Relaxed structures: MnNi3

The amount of Mo in MnNi3 was varied, by putting it in place of one Ni atom in cells of 32, 16 and 8 atoms. In each cell the atoms and the lattice relaxed.

MnNi3 (Pm-3m), spin-polarized, relaxed in optPBE-vdW (VASP):
{"group": "Pm-3m", "cell": {"a": 3.574}, "sites": [["Mn", "1a", 0, 0, 0], ["Ni", "3c", 0, 0.5, 0.5]]}

Mo substituting for Ni in MnNi3 (Pm-3m), 4.17% Mo, spin-polarized, relaxed in r2SCAN (our DFT code) (doubtful):
{"group": "P4/mmm", "cell": {"a": 7.129, "c": 7.131}, "sites": [["Mn", "4j", 0.2555, 0.2555, 0], ["Mn", "4k", 0.2507, 0.2507, 0.5], ["Mo", "1a", 0, 0, 0], ["Ni", "1b", 0, 0, 0.5], ["Ni", "1c", 0.5, 0.5, 0], ["Ni", "1d", 0.5, 0.5, 0.5], ["Ni", "2e", 0, 0.5, 0.5], ["Ni", "2f", 0, 0.5, 0], ["Ni", "8s", 0, 0.2539, 0.2519], ["Ni", "8t", 0.2504, 0.5, 0.2511]]}

Mo substituting for Ni in MnNi3 (Pm-3m), 4.17% Mo, spin-polarized, relaxed in PBEsol (our DFT code) (doubtful):
{"group": "P4/mmm", "cell": {"a": 7.034, "c": 7.054}, "sites": [["Mn", "4j", 0.2535, 0.2535, 0], ["Mn", "4k", 0.2504, 0.2504, 0.5], ["Mo", "1a", 0, 0, 0], ["Ni", "1b", 0, 0, 0.5], ["Ni", "1c", 0.5, 0.5, 0], ["Ni", "1d", 0.5, 0.5, 0.5], ["Ni", "2e", 0, 0.5, 0.5], ["Ni", "2f", 0, 0.5, 0], ["Ni", "8s", 0, 0.254, 0.2518], ["Ni", "8t", 0.2506, 0.5, 0.2505]]}

Mo substituting for Ni in MnNi3 (Pm-3m), 8.33% Mo, spin-polarized, relaxed in r2SCAN (our DFT code) (doubtful):
{"group": "I4/mmm", "cell": {"a": 7.158, "c": 7.152}, "sites": [["Mn", "8h", 0.245, 0.245, 0.5], ["Mo", "2a", 0, 0, 0], ["Ni", "2b", 0, 0, 0.5], ["Ni", "4c", 0, 0.5, 0], ["Ni", "16n", 0, 0.2532, 0.2504]]}

Mo substituting for Ni in MnNi3 (Pm-3m), 8.33% Mo, spin-polarized, relaxed in PBEsol (our DFT code) (doubtful):
{"group": "I4/mmm", "cell": {"a": 7.052, "c": 7.106}, "sites": [["Mn", "8h", 0.247, 0.247, 0], ["Mo", "2b", 0, 0, 0.5], ["Ni", "2a", 0, 0, 0], ["Ni", "4c", 0, 0.5, 0], ["Ni", "16n", 0, 0.2534, 0.2486]]}

Mo substituting for Ni in MnNi3 (Pm-3m), 16.7% Mo, spin-polarized, relaxed in r2SCAN (our DFT code) (doubtful):
{"group": "I4/mmm", "cell": {"a": 5.074, "c": 7.312}, "sites": [["Mn", "4c", 0, 0.5, 0], ["Mo", "2b", 0, 0, 0.5], ["Ni", "2a", 0, 0, 0], ["Ni", "8f", 0.25, 0.25, 0.25]]}

Mo substituting for Ni in MnNi3 (Pm-3m), 16.7% Mo, spin-polarized, relaxed in PBEsol (our DFT code) (doubtful):
{"group": "I4/mmm", "cell": {"a": 4.987, "c": 7.276}, "sites": [["Mn", "4c", 0, 0.5, 0], ["Mo", "2b", 0, 0, 0.5], ["Ni", "2a", 0, 0, 0], ["Ni", "8f", 0.25, 0.25, 0.25]]}

Mo substituting for Ni in MnNi3 (Pm-3m), 16.7% Mo, spin-polarized, relaxed in optPBE-vdW (VASP) (doubtful):
{"group": "I4/mmm", "cell": {"a": 5.084, "c": 7.396}, "sites": [["Mn", "4c", 0, 0.5, 0], ["Mo", "2b", 0, 0, 0.5], ["Ni", "2a", 0, 0, 0], ["Ni", "8f", 0.25, 0.25, 0.25]]}
